Computed properties of Ta3TiMn8In4 (Pm-3m)

Ta3TiMn8In4 was derived from TiMn2Al (Fm-3m) by replacing 75% of the Ti by Ta in an ordered pattern, then replacing Al by In.

How was it computed?
We optimised the atoms and lattice with plane-wave PBEsol in GPAW, keeping the symmetry. For comparison we relaxed it with the machine-learned potential PET-OMat-S.

Computing times, on virtual CPUs of a shared Intel Xeon server
Method | k-points | One run
PBEsol (GPAW) | 6×6×6 | 5.2 min on 8 CPUs
r2SCAN (VASP) | 6×6×6 | not given
rMS-RPBEl (VASP) | 6×6×6 | not given
PET-OMat-S | n/a | under 1 s on 1 CPU
PBEsol+DMFT (w2dynamics) | 6×6×6 | not given
One run is the wall time to compute the 16-atom cell from scratch, at fixed geometry with those k-points, plus any analysis of its bands, orbitals and charges, which differs between methods. DMFT's k-points and times are for primitive cells, which can have fewer atoms, and one run covers its bands and all the iterations of its loop.

The formation energy's elemental references include antiferromagnetic fcc Mn. The density of states is a broadened average over interpolated bands, and can be 20% or more from the value at the Fermi level itself. The spins were started parallel, and another order may lie lower.

Where are the atoms?
data_Ta3TiMn8In4
_symmetry_space_group_name_H-M 'Pm-3m'
_symmetry_Int_Tables_number 221
_cell_length_a 6.122
_cell_length_b 6.122
_cell_length_c 6.122
_cell_angle_alpha 90
_cell_angle_beta 90
_cell_angle_gamma 90
loop_
_atom_site_label
_atom_site_fract_x
_atom_site_fract_y
_atom_site_fract_z
In1 0 0.5 0.5
In2 0 0 0
Ta1 0 0 0.5
Ti1 0.5 0.5 0.5
Mn1 0.25 0.25 0.25

What does the calculation predict?
Property | PBEsol | PET-OMat-S
Formation energy (eV/atom) | 0.029 | 0.034
Spin moment per atom (μB) | 0.55 | n/a
Volume per atom (Å³) | 14.34 | 14.87
Bulk modulus (GPa) | n/a | 100
Density of states within 0.4 eV of E_F (states/eV per atom) | 0.86 | n/a

It has no band gap in PBEsol, and the states at the Fermi level are mainly Mn d. Dynamical mean-field theory (PBEsol+DMFT in w2dynamics; U = 6 eV and J = 0.76 eV on Mn d; U = 3.7 eV and J = 0.57 eV on Ti d) describes the paramagnet at 600 K. Such results depend on U and J. The paramagnet is a metal whose quasiparticles are damped, so its mass enhancement is rough. It has a mass enhancement of 2.8 and unscreened d moments of up to 1.4 μB.

What is known of its stability?
At 0 K, PET-OMat-S finds no imaginary vibration at the zone centre. In PBEsol it is unstable against its elements.